Computed properties of HfSn3S4Te4 (C2)

HfSn3S4Te4 was built from TiSn3S4Te4 (C2; itself made from SnS2 by substitution) by replacing Ti by Hf.

Method
PBEsol: plane-wave DFT (GPAW), gave the structure
MACE-MPA-0: machine-learned potential, relaxed for itself
r2SCAN: meta-GGA DFT (VASP), at the PBEsol geometry

Computing times, on virtual CPUs of a shared AMD EPYC server
Method | k-points | One run
PBEsol (GPAW) | 5×5×5 | 3.6 min on 8 CPUs
r2SCAN (VASP) | 5×5×5 | not given
HSE06 (VASP) | 3×3×3 | not given
MACE-MPA-0 | n/a | under 1 s on 1 CPU
One run is the wall time to compute the 12-atom cell from scratch, at fixed geometry with those k-points, plus any analysis of its bands, orbitals and charges, which differs between methods.

The formation energy's elemental references include the S8 molecule. The density of states is a broadened average over interpolated bands, and can be 20% or more from the value at the Fermi level itself.

Structure
The crystal is monoclinic, C2 (No. 5), with a = 13.063 Å, b = 7.744 Å, c = 7.562 Å, β = 121.5°. Its sites are S 4c (0.0182, 0.622, 0.267), 4c (0.2249, 0.379, 0.711); Hf 2b (0, 0.418, 1/2); Sn 4c (0.2420, 0.118, 0.497), 2a (0, 0.393, 0); Te 4c (0.2628, 0.367, 0.220), 4c (0.0235, 0.109, 0.752).

Properties
Method | Formation energy (eV/atom) | Volume per atom (Å³) | Bulk modulus (GPa) | Density of states within 0.4 eV of E_F (states/eV per atom)
PBEsol | −0.482 | 27.18 | n/a | 0.36
MACE-MPA-0 | −0.500 | 29.35 | 26 | n/a
r2SCAN | n/a | n/a | n/a | 0.31

It has no band gap in PBEsol.

Stability
At 0 K, MACE-MPA-0 finds no imaginary vibration at the zone centre.